MgTi2Pt2 (P4/mbm)

The starting structure is a calculated one from the Alexandria database (agm002344815).

Our DFT code relaxed the cell in r2SCAN, with our DFT code's soft PAW datasets, plane waves to 500 eV, Gaussian smearing of 0.1 eV. That geometry also served for the hybrid HSE06 (our DFT code). A copy was also relaxed with PBEsol (our DFT code) and the machine-learned potential MACE-MPA-0.

Computing times, on virtual CPUs of a shared AMD EPYC server
Method | k-points | One run
r2SCAN (our DFT code) | 5×5×11 | 50 s on 1 CPU
r2SCAN (VASP) | 5×5×11 | not given
PBEsol (our DFT code) | 5×5×11 | 28 s on 1 CPU
r2SCAN+SOC (our DFT code) | 5×5×11 | 60 s on 2 CPUs
HSE06 (our DFT code) | 5×5×10 | 47 s on 8 CPUs
HSE12s (our DFT code) | 5×5×10 | 38 s on 8 CPUs
MACE-MPA-0 | n/a | under 1 s on 1 CPU
One run is the wall time to compute the 10-atom cell from scratch, at fixed geometry with those k-points, plus any analysis of its bands, orbitals and charges, which differs between methods.

HSE06 tends to make a metal's bands too wide and its moments too large, so a GGA is often nearer to measurement. The density of states is a broadened average over interpolated bands, and can be 20% or more from the value at the Fermi level itself.

{"space_group": "P4/mbm (No. 127)", "abc_angstrom": [7.418, 7.418, 3.064], "angles": [90, 90, 90], "sites": [["Mg", "2a", 0, 0, 0], ["Ti", "4h", 0.3359, 0.1641, 0.5], ["Pt", "4g", 0.134, 0.366, 0]]}

Property | r2SCAN | HSE06 | PBEsol | MACE-MPA-0
Formation energy (eV/atom) | −0.840 | n/a | −0.765 | −0.768
Volume per atom (Å³) | 16.86 | n/a | 16.51 | 17.19
Bulk modulus (GPa) | n/a | n/a | 158 | 141
Density of states at E_F (states/eV per atom) | 0.52 | 0.39 | 0.78 | n/a
Highest phonon at Γ (cm⁻¹) | n/a | n/a | 299 | 283

It has no band gap in r2SCAN. It has none in HSE06 or HSE12s either.

At 0 K, PBEsol finds no imaginary vibration at the zone centre, though MACE-MPA-0 finds it unstable, with imaginary vibration in a supercell of 40 atoms (down to 44i cm⁻¹).